Relaxed structures: Ca2Pd2Cu

Films of Ca2Pd2Cu with (100) faces were cut to different thicknesses. Each has the bulk's composition, and bare surfaces. Indices refer to the conventional cell of the ordered crystal (Immm). The in-plane lattice was held at the bulk's, and all atoms relaxed.

Ca2Pd2Cu (Immm), relaxed in PBEsol:
{"group": "Immm", "cell": {"a": 4.244, "b": 5.544, "c": 8.515}, "sites": [["Ca", "4i", 0, 0, 0.3017], ["Cu", "2b", 0, 0.5, 0.5], ["Pd", "4g", 0, 0.2546, 0]]}

The (100) surface of Ca2Pd2Cu (Immm), 4.2 Å film, relaxed in r2SCAN:
10
Lattice="8.5772 0 0 0 5.6101 0 0 0 15.1223" pbc="T T F"
Cu 0 0 6.221
Ca 1.909 2.805 6.343
Ca 6.668 2.805 6.343
Pd 4.289 1.315 6.972
Pd 4.289 4.295 6.972
Pd 0 1.49 8.15
Pd 0 4.121 8.15
Ca 2.379 0 8.779
Ca 6.198 0 8.779
Cu 4.289 2.805 8.901

The (100) surface of Ca2Pd2Cu (Immm), 4.2 Å film, relaxed in PBEsol:
10
Lattice="8.5151 0 0 0 5.5439 0 0 0 15.1223" pbc="T T F"
Cu 0 0 6.247
Ca 1.872 2.772 6.369
Ca 6.643 2.772 6.369
Pd 4.258 1.308 6.931
Pd 4.258 4.236 6.931
Pd 0 1.464 8.191
Pd 0 4.08 8.191
Ca 2.385 0 8.753
Ca 6.13 0 8.753
Cu 4.258 2.772 8.875

The (100) surface of Ca2Pd2Cu (Immm), 6.4 Å film, relaxed in r2SCAN:
15
Lattice="8.5772 0 0 0 5.6101 0 0 0 17.2446" pbc="T T F"
Ca 1.829 2.805 6.465
Ca 6.749 2.805 6.465
Cu 0 0 6.621
Pd 4.289 1.342 6.589
Pd 4.289 4.268 6.589
Ca 2.588 0 8.622
Ca 5.989 0 8.622
Pd 0 1.487 8.622
Cu 4.289 2.805 8.622
Pd 0 4.123 8.622
Cu 0 0 10.624
Pd 4.289 1.342 10.656
Pd 4.289 4.268 10.656
Ca 1.829 2.805 10.779
Ca 6.749 2.805 10.779

The (100) surface of Ca2Pd2Cu (Immm), 6.4 Å film, relaxed in PBEsol:
15
Lattice="8.5151 0 0 0 5.5439 0 0 0 17.2446" pbc="T T F"
Ca 1.81 2.772 6.495
Ca 6.705 2.772 6.495
Cu 0 0 6.611
Pd 4.258 1.33 6.588
Pd 4.258 4.214 6.588
Ca 2.578 0 8.622
Ca 5.937 0 8.622
Pd 0 1.459 8.622
Cu 4.258 2.772 8.622
Pd 0 4.085 8.622
Cu 0 0 10.633
Pd 4.258 1.33 10.656
Ca 1.81 2.772 10.749
Ca 6.705 2.772 10.749
Pd 4.258 4.214 10.656

The (100) surface of Ca2Pd2Cu (Immm), 8.5 Å film, relaxed in r2SCAN:
20
Lattice="8.5772 0 0 0 5.6101 0 0 0 19.3669" pbc="T T F"
Cu 0 0 6.492
Ca 1.819 2.805 6.464
Ca 6.758 2.805 6.464
Pd 4.289 1.35 6.664
Pd 4.289 4.26 6.664
Pd 0 1.439 8.522
Pd 0 4.171 8.522
Ca 2.591 0 8.659
Ca 5.986 0 8.659
Cu 4.289 2.805 8.698
Cu 0 0 10.669
Ca 1.697 2.805 10.708
Ca 6.88 2.805 10.708
Pd 4.289 1.366 10.845
Pd 4.289 4.244 10.845
Pd 0 1.455 12.703
Pd 0 4.155 12.703
Ca 2.469 0 12.903
Ca 6.108 0 12.903
Cu 4.289 2.805 12.875

The (100) surface of Ca2Pd2Cu (Immm), 8.5 Å film, relaxed in PBEsol:
20
Lattice="8.5151 0 0 0 5.5439 0 0 0 19.3669" pbc="T T F"
Cu 0 0 6.493
Ca 1.801 2.772 6.491
Ca 6.714 2.772 6.491
Pd 4.258 1.336 6.668
Pd 4.258 4.207 6.668
Pd 0 1.419 8.527
Pd 0 4.124 8.527
Ca 2.577 0 8.664
Ca 5.938 0 8.664
Cu 4.258 2.772 8.702
Cu 0 0 10.665
Ca 1.68 2.772 10.703
Ca 6.835 2.772 10.703
Pd 4.258 1.353 10.839
Pd 4.258 4.191 10.839
Pd 0 1.435 12.699
Pd 0 4.108 12.699
Ca 2.457 0 12.876
Ca 6.058 0 12.876
Cu 4.258 2.772 12.874
